Relaxed structures: Al7As4Sb3

One point defect at a time was put into Al7As4Sb3: Al vacancy (site 1 of 4); Al-on-As antisite (site 2 of 2); Al-on-Sb antisite (site 2 of 2). The perfect cell has 28 atoms. Its lattice was held, and the atoms relaxed.

Al7As4Sb3 (Imm2), relaxed in r2SCAN (our DFT code):
{"group": "Imm2", "cell": {"a": 4.167, "b": 29.176, "c": 5.881}, "sites": [["Al", "2a", 0, 0, 0.0228], ["Al", "4d", 0, 0.1374, 0.9844], ["Al", "4d", 0, 0.2902, 0.0205], ["Al", "4d", 0, 0.4259, 0.985], ["As", "4d", 0, 0.0716, 0.2498], ["As", "4d", 0, 0.3606, 0.2511], ["Sb", "2b", 0, 0.5, 0.2479], ["Sb", "4d", 0, 0.2115, 0.2489]]}

Al7As4Sb3 (Imm2), relaxed in SOGGA (VASP):
{"group": "Imm2", "cell": {"a": 4.156, "b": 29.105, "c": 5.855}, "sites": [["Al", "2b", 0, 0.5, 0.9767], ["Al", "4d", 0, 0.0742, 0.0157], ["Al", "4d", 0, 0.2098, 0.9786], ["Al", "4d", 0, 0.3629, 0.0162], ["As", "4d", 0, 0.1393, 0.7483], ["As", "4d", 0, 0.4284, 0.7497], ["Sb", "2a", 0, 0, 0.7526], ["Sb", "4d", 0, 0.2887, 0.7518]]}

A neutral Al vacancy (site 1 of 4) in Al7As4Sb3 (Imm2), 28-atom cell, spin-polarized, relaxed in r2SCAN (our DFT code):
27
Lattice="-4.167 0 -5.8811 -4.167 0 5.8811 2.0835 14.5881 2.9405" pbc="T T T"
Al -2.082 2.103 -2.87
Al -2.079 10.516 -2.82
As -4.159 2.019 -1.457
Sb -4.112 6.236 -1.371
Al -4.081 8.592 -0.04
Al -0.099 8.591 -0.035
Al -4.197 12.303 -0.032
Al -4.154 3.988 0.113
Al -0.02 4.022 0.12
As -2.07 12.24 1.323
Sb -6.257 8.39 1.448
As -6.253 4.041 1.476
As -2.088 4.227 1.553
Sb -2.094 9.039 1.824
Al -2.074 14.389 2.723
Al -6.256 6.12 2.816
Al -2.094 6.384 2.949
Al -2.085 2.196 3.026
As -4.091 10.386 4.237
As -0.062 10.415 4.249
As -4.176 2.085 4.422
Sb -4.159 14.512 4.383
Sb 0 14.575 4.398
Sb -4.24 6.251 4.515
Al -4.113 12.268 5.84
As -2.078 12.419 7.3
Al -2.083 14.522 8.626

A neutral Al vacancy (site 1 of 4) in Al7As4Sb3 (Imm2), 28-atom cell, spin-polarized, relaxed in PBEsol (our DFT code):
27
Lattice="-4.1607 0 -5.8636 -4.1607 0 5.8636 2.0804 14.5686 2.9318" pbc="T T T"
Al -2.082 2.095 -2.864
Al -2.076 10.49 -2.795
As -4.155 1.998 -1.448
Sb -4.099 6.245 -1.358
Al -4.045 8.6 -0.023
Al -0.123 8.598 -0.021
Al -4.192 12.264 -0.04
Al -4.144 3.98 0.108
Al -0.02 4.024 0.117
As -2.074 12.156 1.342
Sb -6.244 8.38 1.434
As -6.242 4.033 1.467
As -2.084 4.247 1.553
Sb -2.084 9.125 1.869
Al -2.073 14.337 2.707
Al -6.244 6.115 2.803
Al -2.085 6.419 2.935
Al -2.08 2.203 3.012
As -4.043 10.361 4.188
As -0.108 10.385 4.196
As -4.17 2.083 4.407
Sb -4.156 14.477 4.377
Sb -0.001 14.549 4.392
Sb -4.233 6.262 4.506
Al -4.117 12.225 5.82
As -2.078 12.385 7.276
Al -2.082 14.493 8.588

A neutral Al vacancy (site 1 of 4) in Al7As4Sb3 (Imm2), 28-atom cell, spin-polarized, relaxed in SOGGA (VASP):
27
Lattice="-4.1561 0 -5.8549 -4.1561 0 5.8549 2.0781 14.5523 2.9274" pbc="T T T"
Al -2.081 2.087 -2.856
Al -2.074 10.475 -2.784
As -4.15 1.986 -1.442
Sb -4.089 6.244 -1.35
Al -4.027 8.604 -0.021
Al -0.138 8.601 -0.017
Al -4.191 12.239 -0.044
Al -4.136 3.969 0.11
Al -0.021 4.018 0.118
As -2.072 12.124 1.332
Sb -6.238 8.369 1.426
As -6.235 4.02 1.462
As -2.08 4.257 1.555
Sb -2.083 9.172 1.889
Al -2.071 14.306 2.708
Al -6.237 6.102 2.792
Al -2.08 6.432 2.93
Al -2.076 2.208 3.01
As -4.021 10.342 4.162
As -0.126 10.369 4.17
As -4.165 2.081 4.4
Sb -4.156 14.451 4.373
Sb 0.001 14.533 4.389
Sb -4.231 6.264 4.502
Al -4.11 12.194 5.809
As -2.076 12.361 7.264
Al -2.08 14.472 8.57

A neutral Al-on-As antisite (site 2 of 2) in Al7As4Sb3 (Imm2), 28-atom cell, relaxed in r2SCAN (our DFT code):
28
Lattice="-4.167 0 -5.8811 -4.167 0 5.8811 2.0835 14.5881 2.9405" pbc="T T T"
Al -2.185 2.177 -2.894
Al -2.086 10.505 -2.837
As -4.165 10.51 -1.472
As -4.166 2.092 -1.412
Sb -4.165 6.17 -1.45
Al -4.168 8.464 -0.121
Al -0.003 4.113 0.033
Al -4.166 4.024 0.127
Al -4.163 12.412 0.097
Al -0.005 12.436 0.098
Sb -6.276 0.001 1.493
As -6.262 4.086 1.458
As -2.073 4.111 1.465
Sb -6.255 8.375 1.48
Sb -2.079 8.44 1.485
As -2.083 12.507 1.482
Al -6.249 6.108 2.819
Al -2.083 6.149 2.819
Al -2.084 14.58 2.837
Al -1.979 2.183 2.981
Al -2.082 10.596 3.041
Sb -4.168 6.28 4.421
As -4.171 10.559 4.396
Sb 0.024 14.578 4.437
Al -4.162 2.041 4.451
Al -4.166 8.539 5.755
As -2.086 12.355 7.336
Al -2.085 14.432 8.604

A neutral Al-on-As antisite (site 2 of 2) in Al7As4Sb3 (Imm2), 28-atom cell, relaxed in PBEsol (our DFT code):
28
Lattice="-4.1607 0 -5.8636 -4.1607 0 5.8636 2.0804 14.5686 2.9318" pbc="T T T"
Al -2.183 2.178 -2.877
Al -2.084 10.479 -2.826
As -4.158 10.499 -1.467
As -4.16 2.087 -1.4
Sb -4.159 6.158 -1.441
Al -4.162 8.451 -0.121
Al -0.004 4.104 0.017
Al -4.16 4.017 0.135
Al -4.154 12.401 0.099
Al -0.006 12.43 0.1
As -6.262 4.072 1.446
Sb -6.276 0.009 1.49
As -2.062 4.104 1.454
Sb -6.247 8.354 1.478
Sb -2.075 8.433 1.485
As -2.079 12.496 1.479
Al -6.241 6.089 2.808
Al -2.079 6.142 2.807
Al -2.08 14.559 2.84
Al -1.975 2.187 2.979
Al -2.077 10.586 3.034
Al -4.156 2.029 4.425
Sb -4.162 6.28 4.41
As -4.164 10.557 4.38
Sb 0.035 14.565 4.427
Al -4.159 8.538 5.736
As -2.082 12.323 7.31
Al -2.083 14.404 8.566

A neutral Al-on-As antisite (site 2 of 2) in Al7As4Sb3 (Imm2), 28-atom cell, relaxed in SOGGA (VASP):
28
Lattice="-4.1561 0 -5.8549 -4.1561 0 5.8549 2.0781 14.5523 2.9274" pbc="T T T"
Al -2.185 2.183 -2.866
Al -2.083 10.46 -2.816
As -4.153 10.494 -1.462
As -4.155 2.086 -1.389
Sb -4.154 6.148 -1.431
Al -4.157 8.446 -0.124
Al -0.006 4.092 -0.001
Al -4.156 4.008 0.145
Al -4.148 12.391 0.104
Al -0.007 12.421 0.105
As -6.264 4.058 1.434
As -2.052 4.099 1.445
Sb -6.274 0.016 1.492
Sb -2.04 0.004 1.5
Sb -6.242 8.337 1.478
Sb -2.07 8.428 1.485
As -2.076 12.485 1.48
Al -6.239 6.069 2.796
Al -2.072 6.133 2.795
Al -2.078 14.544 2.841
Al -1.967 2.196 2.98
Al -2.073 10.581 3.034
Al -4.149 2.01 4.407
Sb -4.158 6.276 4.399
As -4.16 10.556 4.371
Al -4.154 8.538 5.72
As -2.08 12.294 7.297
Al -2.082 14.375 8.547

A neutral Al-on-Sb antisite (site 2 of 2) in Al7As4Sb3 (Imm2), 28-atom cell, relaxed in r2SCAN (our DFT code):
28
Lattice="-4.167 0 -5.8811 -4.167 0 5.8811 2.0835 14.5881 2.9405" pbc="T T T"
Al -2.084 2.128 -2.908
Al -2.072 10.595 -2.84
As -4.172 2.094 -1.466
Sb -4.168 6.176 -1.457
As -4.167 10.529 -1.484
Al -4.236 0 -0.165
Al -4.168 8.477 -0.138
Al 0 12.46 0.033
Al -4.178 4.005 0.097
Al 0.011 3.993 0.101
Al -4.167 12.422 0.102
Sb -2.083 0 1.485
As -6.25 4.097 1.479
As -2.084 4.059 1.457
Sb -6.249 8.435 1.483
Sb -2.085 8.413 1.484
As -2.089 12.494 1.475
Al -6.249 0 1.598
Al -6.25 6.143 2.808
Al -2.085 6.111 2.803
Al -2.084 2.166 3.043
Al -2.095 10.583 3.038
As -4.162 2.09 4.414
Sb -4.166 6.153 4.424
As -4.167 10.491 4.42
Al -4.097 0 5.718
Al -4.166 8.445 5.749
As -2.078 12.498 7.355

A neutral Al-on-Sb antisite (site 2 of 2) in Al7As4Sb3 (Imm2), 28-atom cell, relaxed in PBEsol (our DFT code):
28
Lattice="-4.1607 0 -5.8636 -4.1607 0 5.8636 2.0804 14.5686 2.9318" pbc="T T T"
Al -2.081 2.129 -2.906
Al -2.07 10.589 -2.831
As -4.16 2.086 -1.464
As -4.161 10.519 -1.48
Sb -4.162 6.165 -1.45
Al -4.231 0 -0.151
Al -4.161 8.466 -0.139
Al -0.001 12.44 0.026
Al -4.171 3.996 0.097
Al 0.01 3.979 0.1
Al -4.161 12.408 0.107
Sb -2.079 0 1.482
As -2.081 4.049 1.452
As -6.241 4.097 1.473
Sb -6.24 8.434 1.48
Sb -2.081 8.404 1.482
As -2.08 12.482 1.468
Al -6.239 0 1.586
Al -6.241 6.146 2.798
Al -2.081 6.103 2.792
Al -2.08 2.16 3.039
Al -2.09 10.573 3.028
As -4.162 2.079 4.398
Sb -4.16 6.135 4.412
As -4.161 10.471 4.405
Al -4.09 0 5.715
Al -4.16 8.423 5.729
As -2.081 12.49 7.329

A neutral Al-on-Sb antisite (site 2 of 2) in Al7As4Sb3 (Imm2), 28-atom cell, relaxed in SOGGA (VASP):
28
Lattice="-4.1561 0 -5.8549 -4.1561 0 5.8549 2.0781 14.5523 2.9274" pbc="T T T"
Al -2.08 2.128 -2.896
Al -2.067 10.585 -2.823
As -4.155 2.083 -1.464
As -4.156 10.512 -1.481
Sb -4.158 6.154 -1.445
Al -4.235 0 -0.153
Al -4.156 8.46 -0.144
Al -0.001 12.424 0.031
Al -4.167 3.985 0.099
Al 0.011 3.967 0.104
Al -4.156 12.395 0.108
As -2.078 4.041 1.446
Sb -2.077 0 1.475
As -6.234 4.09 1.472
Sb -6.232 8.43 1.48
Sb -2.08 8.398 1.482
As -2.077 12.469 1.463
Al -6.232 0 1.588
Al -6.234 6.139 2.791
Al -2.078 6.093 2.784
Al -2.078 2.158 3.035
Al -2.089 10.567 3.026
As -4.158 2.075 4.388
Sb -4.154 6.122 4.408
As -4.156 10.462 4.399
Al -4.076 0 5.704
Al -4.156 8.414 5.719
As -2.08 12.477 7.315
